Relaxed structures: IrAlF6

Films of IrAlF6 with (10-10) faces were cut to different thicknesses. Each has the bulk's composition, and bare surfaces. The in-plane lattice was held at the bulk's, and all atoms relaxed.

IrAlF6 (R-3), relaxed in r2SCAN+rVV10:
{"group": "R-3", "cell": {"a": 4.809, "c": 13.149}, "sites": [["Al", "3a", 0, 0, 0], ["F", "18f", 0.0079, 0.3111, 0.0787], ["Ir", "3b", 0, 0, 0.5]]}

The (10-10) surface of IrAlF6 (R-3), 4.3 Å film, relaxed in HSE06:
24
Lattice="4.9912 0 0 0 13.1314 0 0 0 16.1973" pbc="T T F"
F 0.897 11.385 5.394
F 0.702 8.98 6.436
Ir 1.92 10.56 6.704
F 3.234 4.706 6.868
F 3.039 12.222 6.976
F 1.088 0.818 7.146
F 3.289 1.819 7.118
F 0.932 3.692 7.181
F 3.897 7.293 7.747
F 3.555 9.776 7.726
Al 2.564 0.369 8.075
Ir 0 2.189 8.099
Al 2.427 4.008 8.122
Al 0 8.754 8.099
F 1.094 10.216 8.45
F 1.436 7.733 8.471
F 4.059 0.685 9.016
F 1.702 2.558 9.079
F 3.903 3.559 9.051
F 1.952 5.287 9.222
F 1.757 12.803 9.329
Ir 3.071 6.948 9.493
F 4.289 8.529 9.761
F 4.094 6.124 10.803

The (10-10) surface of IrAlF6 (R-3), 4.3 Å film, relaxed in PBEsol:
24
Lattice="4.9138 0 0 0 13.1229 0 0 0 16.1973" pbc="T T F"
F 1.473 11.407 5.268
F 0.632 9.165 6.445
F 3.252 4.685 6.72
Ir 1.94 10.643 6.861
F 0.963 3.57 7.033
F 3.193 1.839 7.146
F 1.022 0.73 7.19
F 3.121 12.257 7.179
F 3.816 7.376 7.579
Al 2.442 3.97 7.972
F 3.453 9.863 7.961
Ir 0 2.187 8.099
Al 0 8.749 8.099
Al 2.472 0.405 8.226
F 1.46 7.634 8.236
F 1.098 10.121 8.618
F 3.892 3.644 9.007
F 1.793 5.24 9.018
F 1.721 2.535 9.052
F 3.951 0.805 9.165
Ir 2.974 6.855 9.337
F 1.662 12.812 9.478
F 4.282 8.332 9.753
F 3.44 6.09 10.93

The (10-10) surface of IrAlF6 (R-3), 4.3 Å film, relaxed in r2SCAN:
24
Lattice="4.8757 0 0 0 13.168 0 0 0 16.1973" pbc="T T F"
F 1.25 11.41 5.228
F 0.621 9.109 6.429
Ir 1.899 10.638 6.766
F 3.223 4.746 6.854
F 3.075 12.272 7.044
F 1.007 0.749 7.139
F 3.173 1.808 7.116
F 0.95 3.65 7.108
F 3.797 7.366 7.659
F 3.434 9.857 7.874
Al 2.477 0.36 8.108
Ir 0 2.195 8.099
Al 2.398 4.029 8.089
Al 0 8.779 8.099
F 1.441 7.701 8.323
F 1.079 10.191 8.538
F 3.925 0.74 9.089
F 1.703 2.581 9.081
F 3.868 3.64 9.058
F 1.801 5.285 9.153
F 1.653 12.812 9.343
Ir 2.977 6.92 9.431
F 4.255 8.448 9.769
F 3.626 6.147 10.969

The (10-10) surface of IrAlF6 (R-3), 4.3 Å film, relaxed in r2SCAN+rVV10:
24
Lattice="4.8069 0 0 0 13.14 0 0 0 16.1973" pbc="T T F"
F 1.223 11.391 5.215
F 0.601 9.088 6.421
Ir 1.868 10.621 6.755
F 3.205 4.76 6.877
F 3.056 12.243 7.03
F 0.962 0.728 7.12
F 3.116 1.796 7.105
F 0.947 3.64 7.104
F 3.75 7.338 7.666
F 3.374 9.833 7.881
Al 2.431 0.345 8.093
Ir 0 2.19 8.099
Al 2.376 4.035 8.104
Al 0 8.76 8.099
F 1.433 7.687 8.317
F 1.057 10.182 8.531
F 3.86 0.74 9.093
F 1.691 2.584 9.093
F 3.845 3.652 9.078
F 1.751 5.277 9.167
F 1.602 12.76 9.32
Ir 2.939 6.899 9.442
F 4.206 8.432 9.776
F 3.584 6.129 10.982

The (10-10) surface of IrAlF6 (R-3), 7.1 Å film, relaxed in HSE06:
40
Lattice="4.9912 0 0 0 13.1314 0 0 0 19.0342" pbc="T T F"
F 1.184 10.761 5.342
F 3.031 4.735 5.401
F 4.433 0.887 6.594
F 0.974 3.267 6.638
Ir 2.379 10.997 6.717
Al 2.365 4.252 6.795
F 0.574 7.957 6.817
F 4.048 10.064 7.08
F 3.374 3.26 7.749
F 1.942 5.514 7.88
Ir 0.006 2.073 7.995
Al 4.97 8.78 8.141
F 1.398 10.016 8.078
F 1.635 0.924 8.208
F 3.47 7.779 8.282
F 3.152 11.963 8.309
F 3.993 0.984 9.318
F 0.902 7.766 9.391
Al 2.496 0 9.517
F 0.614 3.405 9.46
Ir 2.496 6.566 9.517
F 4.089 5.365 9.643
F 4.377 9.727 9.574
F 0.999 12.147 9.716
F 1.839 1.168 10.725
F 1.522 5.352 10.752
F 3.356 12.208 10.826
Al 0.021 4.351 10.894
F 3.593 3.116 10.957
Ir 4.985 11.058 11.039
F 3.049 7.618 11.154
F 1.618 9.872 11.285
F 0.944 3.067 11.954
F 4.417 5.175 12.217
Al 2.626 8.88 12.239
Ir 2.612 2.135 12.317
F 4.017 9.865 12.396
F 0.558 12.244 12.441
F 1.96 8.396 13.633
F 3.808 2.371 13.692

The (10-10) surface of IrAlF6 (R-3), 7.1 Å film, relaxed in PBEsol:
40
Lattice="4.9138 0 0 0 13.1229 0 0 0 19.0342" pbc="T T F"
F 1.071 10.96 5.43
F 3.072 4.683 5.481
F 4.328 0.867 6.638
F 0.933 3.244 6.625
F 0.621 7.971 6.827
Ir 2.326 11.034 6.765
Al 2.332 4.228 6.858
F 4.009 10.063 7.088
F 3.29 3.233 7.879
F 1.851 5.524 7.892
Ir 0.017 2.061 8.02
F 1.648 0.905 8.147
Al 4.896 8.783 8.148
F 3.393 7.761 8.236
F 1.421 10.004 8.165
F 3.171 11.928 8.366
F 3.979 0.972 9.374
F 0.666 3.418 9.435
F 0.863 7.766 9.445
Al 2.457 0 9.517
Ir 2.457 6.561 9.517
F 4.051 5.356 9.589
F 4.248 9.705 9.599
F 0.935 12.151 9.66
F 1.743 1.195 10.669
F 1.521 5.361 10.798
F 3.493 3.119 10.869
Al 0.018 4.34 10.886
F 3.266 12.218 10.888
Ir 4.896 11.062 11.014
F 3.063 7.599 11.142
F 1.623 9.89 11.156
F 0.905 3.059 11.946
F 4.293 5.151 12.207
Al 2.582 8.895 12.176
Ir 2.588 2.089 12.269
F 3.981 9.879 12.409
F 0.586 12.256 12.396
F 3.843 2.163 13.604
F 1.842 8.44 13.554

The (10-10) surface of IrAlF6 (R-3), 7.1 Å film, relaxed in r2SCAN:
40
Lattice="4.8757 0 0 0 13.168 0 0 0 19.0342" pbc="T T F"
F 1.072 10.9 5.41
F 3.089 4.7 5.515
F 0.924 3.263 6.616
F 4.28 0.838 6.657
Ir 2.296 11.06 6.784
Al 2.309 4.244 6.862
F 0.661 8.025 6.865
F 3.973 10.081 7.096
F 3.247 3.243 7.883
F 1.826 5.531 7.891
Ir 0.019 2.059 8.02
F 1.659 0.899 8.142
F 3.37 7.789 8.229
Al 4.855 8.816 8.172
F 1.412 10.047 8.199
F 3.15 11.966 8.382
F 3.953 0.965 9.39
F 0.68 3.434 9.434
Al 2.438 0 9.517
Ir 2.438 6.584 9.517
F 0.839 7.796 9.461
F 4.037 5.372 9.574
F 4.196 9.734 9.6
F 0.923 12.203 9.645
F 1.725 1.202 10.652
F 3.463 3.121 10.835
F 1.506 5.379 10.805
Al 0.021 4.352 10.863
F 3.217 12.269 10.892
Ir 4.857 11.109 11.015
F 3.05 7.637 11.143
F 1.629 9.925 11.151
F 0.903 3.087 11.938
F 4.215 5.143 12.169
Al 2.566 8.924 12.172
Ir 2.579 2.108 12.25
F 3.951 9.905 12.419
F 0.596 12.33 12.378
F 1.786 8.468 13.519
F 3.803 2.268 13.624

The (10-10) surface of IrAlF6 (R-3), 7.1 Å film, relaxed in r2SCAN+rVV10:
40
Lattice="4.8069 0 0 0 13.14 0 0 0 19.0342" pbc="T T F"
F 1.003 11.006 5.458
F 3.112 4.69 5.578
F 0.9 3.247 6.608
F 4.194 0.82 6.684
Ir 2.259 11.08 6.808
Al 2.273 4.238 6.892
F 0.684 8.013 6.88
F 3.915 10.058 7.096
F 3.18 3.234 7.941
F 1.756 5.527 7.902
Ir 0.02 2.051 8.032
F 1.657 0.889 8.122
F 3.308 7.772 8.211
Al 4.786 8.804 8.175
F 1.41 10.031 8.221
F 3.148 11.938 8.406
F 3.914 0.967 9.424
F 0.701 3.425 9.429
Al 2.403 0 9.517
Ir 2.403 6.57 9.517
F 0.811 7.786 9.482
F 3.996 5.354 9.552
F 4.106 9.715 9.605
F 0.893 12.174 9.61
F 1.659 1.202 10.628
F 3.397 3.109 10.813
F 1.499 5.368 10.824
Al 0.021 4.336 10.859
F 3.15 12.251 10.913
Ir 4.787 11.089 11.003
F 3.051 7.613 11.133
F 1.627 9.906 11.093
F 0.892 3.082 11.938
Al 2.534 8.902 12.142
Ir 2.548 2.06 12.226
F 4.122 5.127 12.155
F 3.906 9.893 12.427
F 0.613 12.32 12.35
F 1.695 8.45 13.457
F 3.803 2.134 13.576
